Relaxed structures: SnSe

Sheets with different numbers of (100) layers were taken from layered SnSe, stacked as in the bulk. Each sheet stands free in vacuum, and its atoms and in-plane lattice relaxed.

A sheet of SnSe (Pnma), 1 layer, relaxed in LDA (CP2K):
4
Lattice="4.1909 0 0 0 4.2286 0 0 0 16.0161" pbc="T T F"
Se 3.143 1.923 6.67
Sn 1.048 3.907 6.68
Sn 3.143 1.793 9.336
Se 1.048 4.037 9.347

A sheet of SnSe (Pnma), 2 layers, relaxed in LDA (CP2K):
8
Lattice="4.1481 0 0 0 4.3095 0 0 0 21.876" pbc="T T F"
Sn 1.037 3.965 6.695
Se 3.111 2.064 6.829
Se 1.037 4.22 9.363
Sn 3.111 1.788 9.523
Sn 1.037 2.521 12.353
Se 3.111 0.089 12.513
Se 1.037 2.246 15.047
Sn 3.111 0.344 15.181

A sheet of SnSe (Pnma), 4 layers, relaxed in LDA (CP2K):
16
Lattice="4.1227 0 0 0 4.3555 0 0 0 33.5959" pbc="T T F"
Sn 1.031 3.989 6.872
Se 3.092 2.098 7.031
Se 1.031 4.276 9.541
Sn 3.092 1.79 9.73
Sn 1.031 2.633 12.475
Se 3.092 0.112 12.739
Se 1.031 2.287 15.183
Sn 3.092 0.452 15.45
Sn 1.031 3.903 18.146
Se 3.092 2.069 18.413
Se 1.031 4.243 20.857
Sn 3.092 1.722 21.121
Sn 1.031 2.565 23.866
Se 3.092 0.08 24.055
Se 1.031 2.258 26.565
Sn 3.092 0.367 26.724
